Relaxed structures: Sb2Se2Te

In Sb2Se2Te, every Sb atom was replaced by Sc or Ga. Each began in the structure of Sb2Se2Te, and the atoms and the lattice relaxed within its symmetry.

Sb2Se2Te (R3m), relaxed in r2SCAN+rVV10 (our DFT code):
{"group": "R3m", "cell": {"a": 4.118, "c": 29.572}, "sites": [["Sb", "3a", 0, 0, 0.7893], ["Sb", "3a", 0, 0, 0.9986], ["Se", "3a", 0, 0, 0.1735], ["Se", "3a", 0, 0, 0.3947], ["Te", "3a", 0, 0, 0.6056]]}

Sb2Se2Te (R3m), relaxed in optPBE-vdW (VASP):
{"group": "R3m", "cell": {"a": 4.191, "c": 30.017}, "sites": [["Sb", "3a", 0, 0, 0.7894], ["Sb", "3a", 0, 0, 0.9985], ["Se", "3a", 0, 0, 0.1736], ["Se", "3a", 0, 0, 0.3947], ["Te", "3a", 0, 0, 0.6055]]}

Sb2Se2Te (R3m), relaxed in LDA (SIESTA):
{"group": "R3m", "cell": {"a": 4.121, "c": 28.301}, "sites": [["Sb", "3a", 0, 0, 0.7913], ["Sb", "3a", 0, 0, 0.9961], ["Se", "3a", 0, 0, 0.1789], ["Se", "3a", 0, 0, 0.3951], ["Te", "3a", 0, 0, 0.6003]]}

Sc2Se2Te (R3m), relaxed in r2SCAN+rVV10 (our DFT code):
{"group": "R3m", "cell": {"a": 3.925, "c": 28.993}, "sites": [["Sc", "3a", 0, 0, 0.2119], ["Sc", "3a", 0, 0, 0.9984], ["Se", "3a", 0, 0, 0.6057], ["Se", "3a", 0, 0, 0.8336], ["Te", "3a", 0, 0, 0.3886]]}

Sc2Se2Te (R3m), relaxed in rVV10 (our DFT code):
{"group": "R3m", "cell": {"a": 3.962, "c": 29.057}, "sites": [["Sc", "3a", 0, 0, 0.001], ["Sc", "3a", 0, 0, 0.7887], ["Se", "3a", 0, 0, 0.1676], ["Se", "3a", 0, 0, 0.3942], ["Te", "3a", 0, 0, 0.6102]]}

Sc2Se2Te (R3m), relaxed in optPBE-vdW (VASP):
{"group": "R3m", "cell": {"a": 3.96, "c": 29.531}, "sites": [["Sc", "3a", 0, 0, 0.0021], ["Sc", "3a", 0, 0, 0.7876], ["Se", "3a", 0, 0, 0.1656], ["Se", "3a", 0, 0, 0.3942], ["Te", "3a", 0, 0, 0.6122]]}

Sc2Se2Te (R3m), relaxed in LDA (SIESTA):
{"group": "R3m", "cell": {"a": 3.843, "c": 28.099}, "sites": [["Sc", "3a", 0, 0, 0.0011], ["Sc", "3a", 0, 0, 0.7887], ["Se", "3a", 0, 0, 0.1693], ["Se", "3a", 0, 0, 0.3942], ["Te", "3a", 0, 0, 0.6084]]}

Ga2Se2Te (R3m), unstable to distortion according to a learned potential, relaxed in r2SCAN+rVV10 (our DFT code):
{"group": "R3m", "cell": {"a": 3.766, "c": 28.778}, "sites": [["Ga", "3a", 0, 0, 0.0024], ["Ga", "3a", 0, 0, 0.7889], ["Se", "3a", 0, 0, 0.1643], ["Se", "3a", 0, 0, 0.3926], ["Te", "3a", 0, 0, 0.6134]]}

Ga2Se2Te (R3m), unstable to distortion according to a learned potential, relaxed in rVV10 (our DFT code):
{"group": "R3m", "cell": {"a": 3.856, "c": 28.881}, "sites": [["Ga", "3a", 0, 0, 0.0017], ["Ga", "3a", 0, 0, 0.7907], ["Se", "3a", 0, 0, 0.167], ["Se", "3a", 0, 0, 0.3922], ["Te", "3a", 0, 0, 0.6102]]}

Ga2Se2Te (R3m), unstable to distortion according to a learned potential, relaxed in optPBE-vdW (VASP):
{"group": "R3m", "cell": {"a": 3.837, "c": 29.399}, "sites": [["Ga", "3a", 0, 0, 0.0028], ["Ga", "3a", 0, 0, 0.7891], ["Se", "3a", 0, 0, 0.1646], ["Se", "3a", 0, 0, 0.3923], ["Te", "3a", 0, 0, 0.6129]]}

Ga2Se2Te (R3m), unstable to distortion according to a learned potential, relaxed in LDA (SIESTA):
{"group": "R3m", "cell": {"a": 3.753, "c": 27.955}, "sites": [["Ga", "3a", 0, 0, 0.2099], ["Ga", "3a", 0, 0, 0.9987], ["Se", "3a", 0, 0, 0.6072], ["Se", "3a", 0, 0, 0.832], ["Te", "3a", 0, 0, 0.3905]]}

Ga2Se2Te (R3m), held on the lattice of Sb2Se2Te, relaxed in r2SCAN+rVV10 (our DFT code):
{"group": "R3m", "cell": {"a": 4.116, "c": 29.57}, "sites": [["Ga", "3a", 0, 0, 0.0012], ["Ga", "3a", 0, 0, 0.786], ["Se", "3a", 0, 0, 0.1566], ["Se", "3a", 0, 0, 0.3948], ["Te", "3a", 0, 0, 0.6231]]}

Ga2Se2Te (R3m), held on the lattice of Sb2Se2Te, relaxed in rVV10 (our DFT code):
{"group": "R3m", "cell": {"a": 4.215, "c": 29.316}, "sites": [["Ga", "3a", 0, 0, 0.7883], ["Ga", "3a", 0, 0, 0.9987], ["Se", "3a", 0, 0, 0.1613], ["Se", "3a", 0, 0, 0.3949], ["Te", "3a", 0, 0, 0.6185]]}

Ga2Se2Te (R3m), held on the lattice of Sb2Se2Te, relaxed in optPBE-vdW (VASP):
{"group": "R3m", "cell": {"a": 4.19, "c": 29.967}, "sites": [["Ga", "3a", 0, 0, 0.0008], ["Ga", "3a", 0, 0, 0.7863], ["Se", "3a", 0, 0, 0.158], ["Se", "3a", 0, 0, 0.3947], ["Te", "3a", 0, 0, 0.6218]]}

Ga2Se2Te (R3m), held on the lattice of Sb2Se2Te, relaxed in LDA (SIESTA):
{"group": "R3m", "cell": {"a": 4.123, "c": 28.28}, "sites": [["Ga", "3a", 0, 0, 0.7876], ["Ga", "3a", 0, 0, 0.9995], ["Se", "3a", 0, 0, 0.1611], ["Se", "3a", 0, 0, 0.395], ["Te", "3a", 0, 0, 0.6186]]}
